Crystal record: LaCuPS (P4/nmm)

This crystal was modelled from LaFePS (P4/nmm; itself made from LaFeAsO by substitution) by replacing Fe by Cu.

The geometry is from PBEsol (VASP, 500 eV cutoff) under symmetry constraints. Values from the machine-learned potential MACE-MPA-0 follow a separate relaxation.

Computing times, on virtual CPUs of a shared server
Method | k-points | One run
PBEsol (VASP) | 10×10×4 | 5.5 min on 4 CPUs
r2SCAN (VASP) | 10×10×4 | 32 min on 4 CPUs
MACE-MPA-0 | n/a | under 1 s on 1 CPU
One run is the wall time to compute the 8-atom cell from scratch, at fixed geometry with those k-points, plus any analysis of its bands, orbitals and charges, which differs between methods.

A machine-learned potential finds that this structure, once disturbed, distorts and gains at least 45 meV per atom. The density of states is a broadened average over interpolated bands, and can be 20% or more from the value at the Fermi level itself. The formation energy's elemental references include orthorhombic P and the S8 molecule.

Tetragonal, P4/nmm (No. 129, origin choice 1), with a = 3.933 Å, c = 9.496 Å
P 2c (0, 1/2, 0.356)
S 2a (0, 0, 0)
Cu 2b (0, 0, 1/2)
La 2c (1/2, 0, 0.229)

Property | Method and value
Formation energy (eV/atom) | PBEsol gives −1.102, MACE-MPA-0 gives −1.071
Volume per atom (Å³) | PBEsol gives 18.37, MACE-MPA-0 gives 19.46
Density of states at E_F (states/eV per atom) | PBEsol gives 0.22

It has no band gap in PBEsol.

At 0 K, MACE-MPA-0 finds almost no stiffness against one strain.